Relaxed structures: Hf2Nb2CN3

In Hf2Nb2CN3, every Nb atom was replaced by V, Zr or Mo. Each began in the structure of Hf2Nb2CN3, and the atoms and the lattice relaxed within its symmetry.

Hf2Nb2CN3 (P4/mmm), relaxed in r2SCAN-L (VASP):
{"group": "P4/mmm", "cell": {"a": 4.482, "c": 4.512}, "sites": [["C", "1b", 0, 0, 0.5], ["Hf", "1a", 0, 0, 0], ["Hf", "1c", 0.5, 0.5, 0], ["N", "1d", 0.5, 0.5, 0.5], ["N", "2f", 0, 0.5, 0], ["Nb", "2e", 0, 0.5, 0.5]]}

Hf2V2CN3 (P4/mmm), spin-polarized, unstable to distortion according to a learned potential, relaxed in r2SCAN (our DFT code) (doubtful):
{"group": "P4/mmm", "cell": {"a": 4.378, "c": 4.451}, "sites": [["C", "1b", 0, 0, 0.5], ["Hf", "1a", 0, 0, 0], ["Hf", "1c", 0.5, 0.5, 0], ["N", "1d", 0.5, 0.5, 0.5], ["N", "2f", 0, 0.5, 0], ["V", "2e", 0, 0.5, 0.5]]}

Hf2V2CN3 (P4/mmm), spin-polarized, unstable to distortion according to a learned potential, relaxed in r2SCAN-L (VASP) (doubtful):
{"group": "P4/mmm", "cell": {"a": 4.374, "c": 4.449}, "sites": [["C", "1b", 0, 0, 0.5], ["Hf", "1a", 0, 0, 0], ["Hf", "1c", 0.5, 0.5, 0], ["N", "1d", 0.5, 0.5, 0.5], ["N", "2f", 0, 0.5, 0], ["V", "2e", 0, 0.5, 0.5]]}

Hf2Zr2CN3 (P4/mmm), relaxed in r2SCAN (our DFT code):
{"group": "P4/mmm", "cell": {"a": 4.587, "c": 4.583}, "sites": [["C", "1b", 0, 0, 0.5], ["Hf", "1a", 0, 0, 0], ["Hf", "1c", 0.5, 0.5, 0], ["N", "1d", 0.5, 0.5, 0.5], ["N", "2f", 0, 0.5, 0], ["Zr", "2e", 0, 0.5, 0.5]]}

Hf2Zr2CN3 (P4/mmm), relaxed in r2SCAN-L (VASP):
{"group": "P4/mmm", "cell": {"a": 4.586, "c": 4.584}, "sites": [["C", "1b", 0, 0, 0.5], ["Hf", "1a", 0, 0, 0], ["Hf", "1c", 0.5, 0.5, 0], ["N", "1d", 0.5, 0.5, 0.5], ["N", "2f", 0, 0.5, 0], ["Zr", "2e", 0, 0.5, 0.5]]}

Hf2Mo2CN3 (P4/mmm), unstable to distortion according to a learned potential, relaxed in r2SCAN (our DFT code):
{"group": "P4/mmm", "cell": {"a": 4.415, "c": 4.501}, "sites": [["C", "1b", 0, 0, 0.5], ["Hf", "1a", 0, 0, 0], ["Hf", "1c", 0.5, 0.5, 0], ["Mo", "2e", 0, 0.5, 0.5], ["N", "1d", 0.5, 0.5, 0.5], ["N", "2f", 0, 0.5, 0]]}

Hf2Mo2CN3 (P4/mmm), unstable to distortion according to a learned potential, relaxed in r2SCAN-L (VASP):
{"group": "P4/mmm", "cell": {"a": 4.421, "c": 4.509}, "sites": [["C", "1b", 0, 0, 0.5], ["Hf", "1a", 0, 0, 0], ["Hf", "1c", 0.5, 0.5, 0], ["Mo", "2e", 0, 0.5, 0.5], ["N", "1d", 0.5, 0.5, 0.5], ["N", "2f", 0, 0.5, 0]]}

Hf2Zr2CN3 (P4/mmm), held on the lattice of Hf2Nb2CN3, relaxed in PBEsol (our DFT code):
{"group": "P4/mmm", "cell": {"a": 4.455, "c": 4.474}, "sites": [["C", "1b", 0, 0, 0.5], ["Hf", "1a", 0, 0, 0], ["Hf", "1c", 0.5, 0.5, 0], ["N", "1d", 0.5, 0.5, 0.5], ["N", "2f", 0, 0.5, 0], ["Zr", "2e", 0, 0.5, 0.5]]}

Hf2Zr2CN3 (P4/mmm), held on the lattice of Hf2Nb2CN3, relaxed in r2SCAN (our DFT code):
{"group": "P4/mmm", "cell": {"a": 4.481, "c": 4.508}, "sites": [["C", "1b", 0, 0, 0.5], ["Hf", "1a", 0, 0, 0], ["Hf", "1c", 0.5, 0.5, 0], ["N", "1d", 0.5, 0.5, 0.5], ["N", "2f", 0, 0.5, 0], ["Zr", "2e", 0, 0.5, 0.5]]}

Hf2Zr2CN3 (P4/mmm), held on the lattice of Hf2Nb2CN3, relaxed in r2SCAN-L (VASP):
{"group": "P4/mmm", "cell": {"a": 4.482, "c": 4.512}, "sites": [["C", "1b", 0, 0, 0.5], ["Hf", "1a", 0, 0, 0], ["Hf", "1c", 0.5, 0.5, 0], ["N", "1d", 0.5, 0.5, 0.5], ["N", "2f", 0, 0.5, 0], ["Zr", "2e", 0, 0.5, 0.5]]}
